Relaxed structures: ThOsSi3

The amount of Ge in ThOsSi3 was varied, by putting it in place of one Si atom (5-fold site) in cells of 25 and 10 atoms. In each cell the atoms and the lattice relaxed.

ThOsSi3 (I4mm), relaxed in HSE06:
{"group": "I4mm", "cell": {"a": 4.228, "c": 9.931}, "sites": [["Os", "2a", 0, 0, 0.6556], ["Si", "2a", 0, 0, 0.4197], ["Si", "4b", 0, 0.5, 0.2624], ["Th", "2a", 0, 0, 0.9939]]}

Ge substituting for Si (5-fold site) in ThOsSi3 (I4mm), 6.67% Ge, relaxed in r2SCAN:
{"group": "I4", "cell": {"a": 9.506, "c": 9.97}, "sites": [["Ge", "2a", 0, 0, 0.9834], ["Os", "2a", 0, 0, 0.7408], ["Os", "8c", 0.1007, 0.3009, 0.2446], ["Si", "4b", 0, 0.5, 0.1369], ["Si", "8c", 0.0999, 0.8004, 0.6356], ["Si", "8c", 0.1003, 0.2997, 0.4807], ["Si", "8c", 0.1038, 0.792, 0.1396], ["Th", "2a", 0, 0, 0.404], ["Th", "8c", 0.0997, 0.3011, 0.9065]]}

Ge substituting for Si (5-fold site) in ThOsSi3 (I4mm), 6.67% Ge, relaxed in PBEsol:
{"group": "I4", "cell": {"a": 9.446, "c": 9.897}, "sites": [["Ge", "2a", 0, 0, 0.986], ["Os", "2a", 0, 0, 0.7424], ["Os", "8c", 0.1007, 0.3008, 0.2457], ["Si", "4b", 0, 0.5, 0.1364], ["Si", "8c", 0.0993, 0.8001, 0.6353], ["Si", "8c", 0.1001, 0.2997, 0.4825], ["Si", "8c", 0.1034, 0.7929, 0.1391], ["Th", "2a", 0, 0, 0.4021], ["Th", "8c", 0.0998, 0.301, 0.9042]]}

Ge substituting for Si (5-fold site) in ThOsSi3 (I4mm), 6.67% Ge, relaxed in HSE06:
{"group": "I4", "cell": {"a": 9.473, "c": 9.947}, "sites": [["Ge", "2a", 0, 0, 0.9829], ["Os", "2a", 0, 0, 0.7406], ["Os", "8c", 0.1006, 0.3008, 0.2442], ["Si", "4b", 0, 0.5, 0.1374], ["Si", "8c", 0.0996, 0.8002, 0.6363], ["Si", "8c", 0.1004, 0.2998, 0.4798], ["Si", "8c", 0.1031, 0.7934, 0.1399], ["Th", "2a", 0, 0, 0.4045], ["Th", "8c", 0.0999, 0.3012, 0.9065]]}

Ge substituting for Si (5-fold site) in ThOsSi3 (I4mm), 16.7% Ge, relaxed in r2SCAN:
10
Lattice="-2.1314 2.1314 5.0047 2.1314 -2.1314 5.0047 4.2646 4.2646 0" pbc="T T T"
Os 2.132 2.132 1.598
Si 2.061 -0.001 2.618
Si -0.001 2.061 2.618
Si 4.265 2.204 2.618
Si 2.204 4.265 2.618
Si 0 0 4.21
Th 2.132 2.132 4.957
Os 0 0 6.568
Ge 2.132 2.132 9.19
Th 0 0 9.928

Ge substituting for Si (5-fold site) in ThOsSi3 (I4mm), 16.7% Ge, relaxed in PBEsol:
10
Lattice="-2.1163 2.1163 4.9706 2.1163 -2.1163 4.9706 4.2364 4.2364 0" pbc="T T T"
Os 2.118 2.118 1.571
Si 2.054 0 2.605
Si 0 2.054 2.605
Si 4.236 2.182 2.605
Si 2.182 4.236 2.605
Si 0 0 4.167
Th 2.118 2.118 4.944
Os 0 0 6.513
Ge 2.118 2.118 9.102
Th 0 0 9.886

Ge substituting for Si (5-fold site) in ThOsSi3 (I4mm), 16.7% Ge, relaxed in HSE06:
10
Lattice="-2.1246 2.1246 4.9906 2.1246 -2.1246 4.9906 4.249 4.249 0" pbc="T T T"
Os 2.124 2.124 1.596
Si 2.068 -0.001 2.607
Si -0.001 2.068 2.607
Si 4.25 2.181 2.607
Si 2.181 4.25 2.607
Si 0 0 4.205
Th 2.124 2.124 4.94
Os 0 0 6.554
Ge 2.124 2.124 9.167
Th 0 0 9.903
